Relaxed structures: Ca4Sb2N

The outermost plane of Ca on both faces of a (100) film of Ca4Sb2N was replaced by Zn, Sr or Ba. The film has 28 atoms in its cell. They relaxed, at the in-plane lattice that an earlier step gave it.

A (100) film of Ca4Sb2N, about 10 Å thick (on the ordered crystal's own axes), relaxed in PBEsol:
28
Lattice="15.816 0 0 0 4.733 0 0 0 20.0997" pbc="T T F"
Ca 0 0 6.316
Sb 2.331 2.366 6.49
Sb 13.485 2.366 6.49
Ca 7.908 0 6.587
N 7.908 2.366 6.664
Ca 5.47 2.366 6.865
Ca 10.346 2.366 6.865
N 0 0 8.652
Ca 0 2.366 8.686
Ca 2.494 0 8.766
Ca 13.322 0 8.766
Sb 5.703 0 8.935
Sb 10.113 0 8.935
Ca 7.908 2.366 9.047
Ca 0 0 11.053
Sb 2.205 2.366 11.164
Sb 13.611 2.366 11.164
Ca 5.414 2.366 11.333
Ca 10.402 2.366 11.333
Ca 7.908 0 11.414
N 7.908 2.366 11.448
Ca 2.438 0 13.234
Ca 13.378 0 13.234
N 0 0 13.435
Ca 0 2.366 13.513
Sb 5.577 0 13.61
Sb 10.239 0 13.61
Ca 7.908 2.366 13.784

A (100) film of Ca4Sb2N, about 10 Å thick (on the ordered crystal's own axes), relaxed in r2SCAN:
28
Lattice="15.816 0 0 0 4.733 0 0 0 20.0997" pbc="T T F"
Ca 0 0 6.246
Sb 2.336 2.366 6.4
Sb 13.48 2.366 6.4
Ca 7.908 0 6.542
N 7.908 2.366 6.618
Ca 5.461 2.366 6.825
Ca 10.355 2.366 6.825
N 0 0 8.628
Ca 2.499 0 8.747
Ca 13.317 0 8.747
Ca 0 2.366 8.655
Sb 5.698 0 8.92
Sb 10.118 0 8.92
Ca 7.908 2.366 9.036
Ca 0 0 11.063
Sb 2.21 2.366 11.18
Sb 13.606 2.366 11.18
Ca 7.908 0 11.445
Ca 5.409 2.366 11.353
Ca 10.407 2.366 11.353
N 7.908 2.366 11.472
Ca 2.447 0 13.274
Ca 13.369 0 13.274
N 0 0 13.481
Ca 0 2.366 13.558
Sb 5.572 0 13.7
Sb 10.244 0 13.7
Ca 7.908 2.366 13.854

A (100) film of Ca4Sb2N, about 10 Å thick (on the ordered crystal's own axes), with Zn for the outermost Ca, relaxed in PBEsol:
28
Lattice="15.816 0 0 0 4.733 0 0 0 20.4698" pbc="T T F"
Ca 7.908 0 6.463
N 7.908 2.366 6.483
Sb 1.588 2.366 6.66
Ca 5.482 2.366 6.725
Ca 10.334 2.366 6.725
Sb 14.228 2.366 6.66
Zn 0 0 7.321
Sb 5.599 0 8.739
Sb 10.217 0 8.739
Ca 7.908 2.366 8.868
Ca 2.401 0 9.106
Ca 13.415 0 9.106
Ca 0 2.366 9.331
N 0 0 9.351
Ca 7.908 0 11.139
N 7.908 2.366 11.119
Ca 5.507 2.366 11.363
Ca 10.309 2.366 11.363
Ca 0 0 11.602
Sb 2.309 2.366 11.731
Sb 13.507 2.366 11.731
Zn 7.908 2.366 13.149
Ca 2.426 0 13.745
Ca 13.39 0 13.745
Sb 6.32 0 13.81
Sb 9.496 0 13.81
N 0 0 13.987
Ca 0 2.366 14.007

A (100) film of Ca4Sb2N, about 10 Å thick (on the ordered crystal's own axes), with Zn for the outermost Ca, relaxed in r2SCAN:
28
Lattice="15.816 0 0 0 4.733 0 0 0 20.4698" pbc="T T F"
Ca 7.908 0 6.395
N 7.908 2.366 6.418
Sb 1.599 2.366 6.651
Ca 5.445 2.366 6.672
Ca 10.371 2.366 6.672
Sb 14.217 2.366 6.651
Zn 0 0 7.322
Sb 5.587 0 8.701
Sb 10.229 0 8.701
Ca 7.908 2.366 8.827
Ca 2.407 0 9.115
Ca 13.409 0 9.115
Ca 0 2.366 9.344
N 0 0 9.365
Ca 7.908 0 11.126
N 7.908 2.366 11.105
Ca 5.501 2.366 11.355
Ca 10.315 2.366 11.355
Ca 0 0 11.642
Sb 2.321 2.366 11.769
Sb 13.495 2.366 11.769
Zn 7.908 2.366 13.148
Ca 2.463 0 13.797
Sb 6.309 0 13.818
Sb 9.507 0 13.818
Ca 13.353 0 13.797
N 0 0 14.052
Ca 0 2.366 14.075

A (100) film of Ca4Sb2N, about 10 Å thick (on the ordered crystal's own axes), with Sr for the outermost Ca, relaxed in PBEsol:
28
Lattice="15.816 0 0 0 4.733 0 0 0 20.4698" pbc="T T F"
Sr 0 0 6.225
Sb 2.388 2.366 6.627
Sb 13.428 2.366 6.627
Ca 7.908 0 6.824
N 7.908 2.366 6.899
Ca 5.483 2.366 7.098
Ca 10.333 2.366 7.098
N 0 0 8.789
Ca 0 2.366 8.797
Ca 2.492 0 8.91
Ca 13.324 0 8.91
Sb 5.705 0 9.173
Sb 10.111 0 9.173
Ca 7.908 2.366 9.29
Ca 0 0 11.18
Sb 2.203 2.366 11.297
Sb 13.613 2.366 11.297
Ca 5.416 2.366 11.56
Ca 10.4 2.366 11.56
Ca 7.908 0 11.672
N 7.908 2.366 11.68
Ca 2.425 0 13.372
Ca 13.391 0 13.372
N 0 0 13.57
Ca 0 2.366 13.646
Sb 5.52 0 13.843
Sb 10.296 0 13.843
Sr 7.908 2.366 14.245

A (100) film of Ca4Sb2N, about 10 Å thick (on the ordered crystal's own axes), with Sr for the outermost Ca, relaxed in r2SCAN:
28
Lattice="15.816 0 0 0 4.733 0 0 0 20.4698" pbc="T T F"
Sr 0 0 6.114
Sb 2.404 2.366 6.512
Sb 13.412 2.366 6.512
Ca 7.908 0 6.799
N 7.908 2.366 6.875
Ca 5.478 2.366 7.077
Ca 10.338 2.366 7.077
Ca 0 2.366 8.737
N 0 0 8.75
Ca 2.496 0 8.87
Ca 13.32 0 8.87
Sb 5.699 0 9.18
Sb 10.117 0 9.18
Ca 7.908 2.366 9.302
Ca 0 0 11.168
Sb 2.209 2.366 11.29
Sb 13.607 2.366 11.29
Ca 5.412 2.366 11.6
Ca 10.404 2.366 11.6
Ca 7.908 0 11.733
N 7.908 2.366 11.72
Ca 2.43 0 13.393
Ca 13.386 0 13.393
N 0 0 13.595
Ca 0 2.366 13.671
Sb 5.504 0 13.958
Sb 10.312 0 13.958
Sr 7.908 2.366 14.356

A (100) film of Ca4Sb2N, about 10 Å thick (on the ordered crystal's own axes), with Ba for the outermost Ca, relaxed in PBEsol:
28
Lattice="15.816 0 0 0 4.733 0 0 0 20.4698" pbc="T T F"
Ba 0 0 5.998
Sb 2.428 2.366 6.619
Sb 13.388 2.366 6.619
Ca 7.908 0 6.85
N 7.908 2.366 6.92
Ca 5.498 2.366 7.118
Ca 10.318 2.366 7.118
N 0 0 8.767
Ca 0 2.366 8.756
Ca 2.486 0 8.896
Ca 13.33 0 8.896
Sb 5.704 0 9.195
Sb 10.112 0 9.195
Ca 7.908 2.366 9.32
Ca 0 0 11.15
Sb 2.204 2.366 11.274
Sb 13.612 2.366 11.274
Ca 5.422 2.366 11.574
Ca 10.394 2.366 11.574
Ca 7.908 0 11.714
N 7.908 2.366 11.703
Ca 2.41 0 13.352
Ca 13.406 0 13.352
N 0 0 13.55
Ca 0 2.366 13.62
Sb 5.48 0 13.851
Sb 10.336 0 13.851
Ba 7.908 2.366 14.472

A (100) film of Ca4Sb2N, about 10 Å thick (on the ordered crystal's own axes), with Ba for the outermost Ca, relaxed in r2SCAN:
28
Lattice="15.816 0 0 0 4.733 0 0 0 20.4698" pbc="T T F"
Ba 0 0 5.837
Sb 2.454 2.366 6.488
Sb 13.362 2.366 6.488
Ca 7.908 0 6.84
N 7.908 2.366 6.91
Ca 5.494 2.366 7.113
Ca 10.322 2.366 7.113
N 0 0 8.724
Ca 0 2.366 8.669
Ca 2.488 0 8.835
Ca 13.328 0 8.835
Sb 5.698 0 9.219
Sb 10.118 0 9.219
Ca 7.908 2.366 9.348
Ca 0 0 11.122
Sb 2.21 2.366 11.25
Sb 13.606 2.366 11.25
Ca 5.42 2.366 11.634
Ca 10.396 2.366 11.634
N 7.908 2.366 11.746
Ca 7.908 0 11.801
Ca 2.414 0 13.357
Ca 13.402 0 13.357
N 0 0 13.56
Ca 0 2.366 13.63
Sb 5.454 0 13.981
Sb 10.362 0 13.981
Ba 7.908 2.366 14.633
